Relaxed structures: GaSe

In a sheet of GaSe, one Ga atom in 18 was replaced by Si, Zn or Ge. All runs used one cell of 36 atoms, in which the atoms and the in-plane lattice relaxed.

Zn substituting for Ga in a sheet of GaSe, 1 in 18, spin-polarized, relaxed in PBE (GPAW):
36
Lattice="11.5214 0 0 -5.7607 9.9778 0 0 0 17.8169" pbc="T T F"
Se 3.843 2.219 6.516
Se 7.679 2.219 6.516
Se -1.915 5.546 6.494
Se 1.915 5.546 6.494
Se 5.761 5.541 6.516
Se 0 8.864 6.494
Se 0 2.262 6.566
Se -3.802 8.847 6.566
Se 3.802 8.847 6.566
Zn 0 0 7.528
Ga -1.926 3.345 7.672
Ga 1.926 3.345 7.672
Ga 5.761 3.326 7.682
Ga -3.826 6.637 7.672
Ga 3.826 6.637 7.672
Ga 0 6.652 7.671
Ga -1.901 9.973 7.672
Ga 1.901 9.973 7.672
Ga 0 0 10.068
Ga 3.871 0.007 10.148
Ga 7.65 0.007 10.148
Ga 1.942 3.349 10.148
Ga 9.579 3.349 10.148
Ga 3.831 6.621 10.148
Ga 7.69 6.621 10.148
Ga 5.761 3.326 10.157
Ga 0 6.652 10.155
Se 0 2.221 11.252
Se 3.843 2.219 11.331
Se 7.679 2.219 11.331
Se -1.913 5.547 11.348
Se 1.913 5.547 11.348
Se 5.761 5.541 11.331
Se -3.837 8.867 11.252
Se 0 8.861 11.348
Se 3.837 8.867 11.252

Ge substituting for Ga in a sheet of GaSe, 1 in 18, spin-polarized, relaxed in PBE (GPAW):
36
Lattice="11.5268 0 0 -5.7634 9.9825 0 0 0 17.8169" pbc="T T F"
Se 3.842 2.218 6.504
Se 7.685 2.218 6.504
Se 0 2.305 6.464
Se -1.918 5.548 6.496
Se 1.918 5.548 6.496
Se 5.763 5.547 6.504
Se -3.767 8.83 6.464
Se 3.767 8.83 6.464
Se 0 8.869 6.496
Ge 0 0 7.554
Ga 3.863 0.001 7.677
Ga 7.664 0.001 7.677
Ga -1.932 3.345 7.677
Ga 1.932 3.345 7.677
Ga 5.763 3.327 7.672
Ga -3.833 6.637 7.677
Ga 3.833 6.637 7.677
Ga 0 6.655 7.673
Ga 0 0 10.182
Ga -1.923 3.333 10.155
Ga 1.923 3.333 10.155
Ga 5.763 3.327 10.152
Ga -3.838 6.651 10.155
Ga 0 6.655 10.153
Ga 3.838 6.651 10.155
Ga -1.916 9.981 10.155
Ga 1.916 9.981 10.155
Se 0 2.247 11.332
Se 3.842 2.218 11.321
Se 7.684 2.218 11.321
Se -1.919 5.547 11.325
Se 1.919 5.547 11.325
Se 5.763 5.546 11.321
Se -3.818 8.859 11.332
Se 0 8.871 11.325
Se 3.818 8.859 11.332
